Relaxed structures: PbTe

In PbTe, every Pb atom was replaced by Zn or Cd. Each began in the structure of PbTe, and the atoms and the lattice relaxed within its symmetry.

PbTe (Fm-3m), relaxed in LDA (SIESTA):
{"group": "Fm-3m", "cell": {"a": 6.414}, "sites": [["Pb", "4b", 0, 0, 0.5], ["Te", "4a", 0, 0, 0]]}

ZnTe (Fm-3m), unstable to distortion according to a learned potential, relaxed in AM05 (Quantum ESPRESSO):
{"group": "Fm-3m", "cell": {"a": 5.652}, "sites": [["Te", "4a", 0, 0, 0], ["Zn", "4b", 0, 0, 0.5]]}

ZnTe (Fm-3m), unstable to distortion according to a learned potential, relaxed in LDA (SIESTA):
{"group": "Fm-3m", "cell": {"a": 5.652}, "sites": [["Te", "4a", 0, 0, 0], ["Zn", "4b", 0, 0, 0.5]]}

CdTe (Fm-3m), unstable to distortion according to a learned potential, relaxed in PBEsol (GPAW):
{"group": "Fm-3m", "cell": {"a": 5.985}, "sites": [["Cd", "4b", 0, 0, 0.5], ["Te", "4a", 0, 0, 0]]}
